Computed properties of Te5Se3O16 (Pm)

This crystal was built from SeO2 (Pbam) by replacing 62.5% of the Se by Te in an ordered pattern.

Method
r2SCAN+D3(BJ): meta-GGA DFT (our DFT code), gave the structure
DD-r2SCANH: dielectric-dependent hybrid DFT (VASP), at the r2SCAN+D3(BJ) geometry

Computing times, on virtual CPUs of a shared AMD EPYC server
Method | k-points | One run
r2SCAN+D3(BJ) (our DFT code) | 3×3×4 | 2 min on 1 CPU
r2SCAN+D3(BJ) (VASP) | 3×3×4 | not given
r2SCAN+D4 (our DFT code) | 3×3×4 | 96 s on 1 CPU
SCAN+rVV10 (VASP) | 3×3×4 | not given
DD-r2SCANH (VASP) | 2×2×2 | not given
HSE06+D3(BJ) (our DFT code) | 2×2×3 | 80 s on 2 CPUs
One run is the wall time to compute the 24-atom cell from scratch, at fixed geometry with those k-points, plus any analysis of its bands, orbitals and charges, which differs between methods. One run of DD-r2SCANH (VASP) leaves out the run for its permittivity. Semilocal runs correct the energies, forces and stresses of HSE06+D3(BJ) (our DFT code) for a coarse k-mesh, and a single run's time leaves them out.

A machine-learned potential finds that this structure, once disturbed, distorts and gains at least 5 meV per atom. Spin-orbit coupling is left out of the properties listed below, though the crystal holds Te. DD-r2SCANH is a dielectric-dependent global hybrid on r2SCAN, whose share of exact exchange is 1/ε∞. By the cell's electronic permittivity in r2SCAN, 1/ε∞ is 23.3%.

Structure
The crystal is monoclinic, Pm (No. 6), with a = 8.175 Å, b = 5.243 Å, c = 8.612 Å, β = 90.5°. Its sites are O 1a (0.062, 0, 0.843), 1a (0.932, 0, 0.162), 1a (0.577, 0, 0.656), 1a (0.436, 0, 0.338), 1b (0.175, 1/2, 0.071), 1b (0.817, 1/2, 0.942), 1b (0.688, 1/2, 0.440), 1b (0.323, 1/2, 0.558), 2c (0.139, 0.255, 0.359), 2c (0.863, 0.259, 0.650), 2c (0.639, 0.258, 0.145), 2c (0.364, 0.251, 0.848); Te 1a (0.154, 0, 0.191), 1a (0.838, 0, 0.813), 1a (0.657, 0, 0.311), 1a (0.355, 0, 0.684), 1b (0.189, 1/2, 0.859); Se 1b (0.790, 1/2, 0.132), 1b (0.711, 1/2, 0.630), 1b (0.288, 1/2, 0.368).

Properties
Property | Method and value
Band gap (eV) | r2SCAN+D3(BJ) gives 3.66, DD-r2SCANH gives 5.39
Formation energy (eV/atom) | r2SCAN+D3(BJ) gives −0.935
Volume per atom (Å³) | r2SCAN+D3(BJ) gives 15.38
Harmonic-mean electron mass (m_e) | r2SCAN+D3(BJ) gives 0.975

In r2SCAN+D3(BJ) the gap is direct; the valence edge is mainly O p; the conduction edge is mainly Te p and O p.

Stability
At 0 K, r2SCAN+D3(BJ) finds it unstable, with imaginary vibration at the zone centre (down to 52i cm⁻¹).